Relaxed structures: InAlO3

In InAlO3, every In atom was replaced by Sc, Ga or Bi. Each began in the structure of InAlO3, and the atoms and the lattice relaxed within its symmetry.

InAlO3 (I4/mcm), unstable to distortion according to a learned potential, relaxed in r2SCAN (our DFT code):
{"group": "I4/mcm", "cell": {"a": 5.249, "c": 7.163}, "sites": [["Al", "4c", 0, 0, 0], ["In", "4b", 0, 0.5, 0.25], ["O", "4a", 0, 0, 0.25], ["O", "8h", 0.1745, 0.3255, 0]]}

InAlO3 (I4/mcm), unstable to distortion according to a learned potential, relaxed in SCAN (VASP):
{"group": "I4/mcm", "cell": {"a": 5.236, "c": 7.167}, "sites": [["Al", "4c", 0, 0, 0], ["In", "4b", 0, 0.5, 0.25], ["O", "4a", 0, 0, 0.25], ["O", "8h", 0.175, 0.325, 0]]}

InAlO3 (I4/mcm), unstable to distortion according to a learned potential, relaxed in LDA (CP2K):
{"group": "I4/mcm", "cell": {"a": 5.204, "c": 7.131}, "sites": [["Al", "4c", 0, 0, 0], ["In", "4b", 0, 0.5, 0.25], ["O", "4a", 0, 0, 0.25], ["O", "8h", 0.1752, 0.3248, 0]]}

ScAlO3 (I4/mcm), unstable to distortion according to a learned potential, relaxed in r2SCAN (our DFT code):
{"group": "I4/mcm", "cell": {"a": 5.11, "c": 7.15}, "sites": [["Al", "4c", 0, 0, 0], ["O", "4a", 0, 0, 0.25], ["O", "8h", 0.1736, 0.3264, 0], ["Sc", "4b", 0, 0.5, 0.25]]}

ScAlO3 (I4/mcm), unstable to distortion according to a learned potential, relaxed in SCAN (VASP):
{"group": "I4/mcm", "cell": {"a": 5.101, "c": 7.157}, "sites": [["Al", "4c", 0, 0, 0], ["O", "4a", 0, 0, 0.25], ["O", "8h", 0.1744, 0.3256, 0], ["Sc", "4b", 0, 0.5, 0.25]]}

ScAlO3 (I4/mcm), unstable to distortion according to a learned potential, relaxed in LDA (CP2K):
{"group": "I4/mcm", "cell": {"a": 5.036, "c": 7.086}, "sites": [["Al", "4c", 0, 0, 0], ["O", "4a", 0, 0, 0.25], ["O", "8h", 0.1729, 0.3271, 0], ["Sc", "4b", 0, 0.5, 0.25]]}

GaAlO3 (I4/mcm), unstable to distortion according to a learned potential, relaxed in r2SCAN (our DFT code):
{"group": "I4/mcm", "cell": {"a": 5.279, "c": 6.717}, "sites": [["Al", "4c", 0, 0, 0], ["Ga", "4b", 0, 0.5, 0.25], ["O", "4a", 0, 0, 0.25], ["O", "8h", 0.1606, 0.3394, 0]]}

GaAlO3 (I4/mcm), unstable to distortion according to a learned potential, relaxed in SCAN (VASP):
{"group": "I4/mcm", "cell": {"a": 5.26, "c": 6.731}, "sites": [["Al", "4c", 0, 0, 0], ["Ga", "4b", 0, 0.5, 0.25], ["O", "4a", 0, 0, 0.25], ["O", "8h", 0.1613, 0.3387, 0]]}

GaAlO3 (I4/mcm), unstable to distortion according to a learned potential, relaxed in LDA (CP2K):
{"group": "I4/mcm", "cell": {"a": 5.211, "c": 6.704}, "sites": [["Al", "4c", 0, 0, 0], ["Ga", "4b", 0, 0.5, 0.25], ["O", "4a", 0, 0, 0.25], ["O", "8h", 0.162, 0.338, 0]]}

BiAlO3 (I4/mcm), unstable to distortion according to a learned potential, relaxed in r2SCAN (our DFT code):
{"group": "I4/mcm", "cell": {"a": 5.302, "c": 7.617}, "sites": [["Al", "4c", 0, 0, 0], ["Bi", "4b", 0, 0.5, 0.25], ["O", "4a", 0, 0, 0.25], ["O", "8h", 0.2044, 0.2956, 0]]}

BiAlO3 (I4/mcm), unstable to distortion according to a learned potential, relaxed in SCAN (VASP):
{"group": "I4/mcm", "cell": {"a": 5.286, "c": 7.6}, "sites": [["Al", "4c", 0, 0, 0], ["Bi", "4b", 0, 0.5, 0.25], ["O", "4a", 0, 0, 0.25], ["O", "8h", 0.2048, 0.2952, 0]]}

BiAlO3 (I4/mcm), unstable to distortion according to a learned potential, relaxed in LDA (CP2K):
{"group": "I4/mcm", "cell": {"a": 5.265, "c": 7.581}, "sites": [["Al", "4c", 0, 0, 0], ["Bi", "4b", 0, 0.5, 0.25], ["O", "4a", 0, 0, 0.25], ["O", "8h", 0.2078, 0.2922, 0]]}

BiAlO3 (I4/mcm), held on the lattice of InAlO3, relaxed in r2SCAN (our DFT code):
{"group": "I4/mcm", "cell": {"a": 5.249, "c": 7.163}, "sites": [["Al", "4c", 0, 0, 0], ["Bi", "4b", 0, 0.5, 0.25], ["O", "4a", 0, 0, 0.25], ["O", "8h", 0.2145, 0.2855, 0]]}

BiAlO3 (I4/mcm), held on the lattice of InAlO3, relaxed in PBE (our DFT code):
{"group": "I4/mcm", "cell": {"a": 5.337, "c": 7.211}, "sites": [["Al", "4c", 0, 0, 0], ["Bi", "4b", 0, 0.5, 0.25], ["O", "4a", 0, 0, 0.25], ["O", "8h", 0.2134, 0.2866, 0]]}

BiAlO3 (I4/mcm), held on the lattice of InAlO3, relaxed in PBEsol (VASP):
{"group": "I4/mcm", "cell": {"a": 5.251, "c": 7.193}, "sites": [["Al", "4c", 0, 0, 0], ["Bi", "4b", 0, 0.5, 0.25], ["O", "4a", 0, 0, 0.25], ["O", "8h", 0.2146, 0.2854, 0]]}

BiAlO3 (I4/mcm), held on the lattice of InAlO3, relaxed in SCAN (VASP):
{"group": "I4/mcm", "cell": {"a": 5.236, "c": 7.167}, "sites": [["Al", "4c", 0, 0, 0], ["Bi", "4b", 0, 0.5, 0.25], ["O", "4a", 0, 0, 0.25], ["O", "8h", 0.2148, 0.2852, 0]]}

BiAlO3 (I4/mcm), held on the lattice of InAlO3, relaxed in LDA (CP2K):
{"group": "I4/mcm", "cell": {"a": 5.204, "c": 7.131}, "sites": [["Al", "4c", 0, 0, 0], ["Bi", "4b", 0, 0.5, 0.25], ["O", "4a", 0, 0, 0.25], ["O", "8h", 0.2196, 0.2804, 0]]}
